Relaxed structures: Rb3RhH6

In Rb3RhH6, every Rh atom was replaced by Al, Ga or In. Each began in the structure of Rb3RhH6, and the atoms and the lattice relaxed within its symmetry.

Rb3RhH6 (Fm-3m), relaxed in WC (GPAW):
{"group": "Fm-3m", "cell": {"a": 8.62}, "sites": [["H", "24e", 0, 0, 0.3072], ["Rb", "4a", 0, 0, 0], ["Rb", "8c", 0.25, 0.25, 0.25], ["Rh", "4b", 0, 0, 0.5]]}

Rb3AlH6 (Fm-3m), relaxed in r2SCAN (our DFT code):
{"group": "Fm-3m", "cell": {"a": 8.805}, "sites": [["Al", "4b", 0, 0, 0.5], ["H", "24e", 0, 0, 0.2995], ["Rb", "4a", 0, 0, 0], ["Rb", "8c", 0.25, 0.25, 0.25]]}

Rb3AlH6 (Fm-3m), relaxed in PBEsol (our DFT code):
{"group": "Fm-3m", "cell": {"a": 8.735}, "sites": [["Al", "4b", 0, 0, 0.5], ["H", "24e", 0, 0, 0.2972], ["Rb", "4a", 0, 0, 0], ["Rb", "8c", 0.25, 0.25, 0.25]]}

Rb3AlH6 (Fm-3m), relaxed in WC (GPAW):
{"group": "Fm-3m", "cell": {"a": 8.73}, "sites": [["Al", "4b", 0, 0, 0.5], ["H", "24e", 0, 0, 0.2973], ["Rb", "4a", 0, 0, 0], ["Rb", "8c", 0.25, 0.25, 0.25]]}

Rb3GaH6 (Fm-3m), relaxed in PBEsol (our DFT code):
{"group": "Fm-3m", "cell": {"a": 8.75}, "sites": [["Ga", "4b", 0, 0, 0.5], ["H", "24e", 0, 0, 0.2969], ["Rb", "4a", 0, 0, 0], ["Rb", "8c", 0.25, 0.25, 0.25]]}

Rb3GaH6 (Fm-3m), relaxed in WC (GPAW):
{"group": "Fm-3m", "cell": {"a": 8.778}, "sites": [["Ga", "4b", 0, 0, 0.5], ["H", "24e", 0, 0, 0.2952], ["Rb", "4a", 0, 0, 0], ["Rb", "8c", 0.25, 0.25, 0.25]]}

Rb3InH6 (Fm-3m), unstable to distortion according to a learned potential, relaxed in PBEsol (our DFT code):
{"group": "Fm-3m", "cell": {"a": 9.094}, "sites": [["H", "24e", 0, 0, 0.2858], ["In", "4b", 0, 0, 0.5], ["Rb", "4a", 0, 0, 0], ["Rb", "8c", 0.25, 0.25, 0.25]]}

Rb3InH6 (Fm-3m), unstable to distortion according to a learned potential, relaxed in WC (GPAW):
{"group": "Fm-3m", "cell": {"a": 9.087}, "sites": [["H", "24e", 0, 0, 0.286], ["In", "4b", 0, 0, 0.5], ["Rb", "4a", 0, 0, 0], ["Rb", "8c", 0.25, 0.25, 0.25]]}

Rb3InH6 (Fm-3m), held on the lattice of Rb3RhH6, relaxed in r2SCAN (our DFT code):
{"group": "Fm-3m", "cell": {"a": 8.695}, "sites": [["H", "24e", 0, 0, 0.2818], ["In", "4b", 0, 0, 0.5], ["Rb", "4a", 0, 0, 0], ["Rb", "8c", 0.25, 0.25, 0.25]]}

Rb3InH6 (Fm-3m), held on the lattice of Rb3RhH6, relaxed in PBEsol (our DFT code):
{"group": "Fm-3m", "cell": {"a": 8.617}, "sites": [["H", "24e", 0, 0, 0.2802], ["In", "4b", 0, 0, 0.5], ["Rb", "4a", 0, 0, 0], ["Rb", "8c", 0.25, 0.25, 0.25]]}

Rb3InH6 (Fm-3m), held on the lattice of Rb3RhH6, relaxed in WC (GPAW):
{"group": "Fm-3m", "cell": {"a": 8.62}, "sites": [["H", "24e", 0, 0, 0.2805], ["In", "4b", 0, 0, 0.5], ["Rb", "4a", 0, 0, 0], ["Rb", "8c", 0.25, 0.25, 0.25]]}
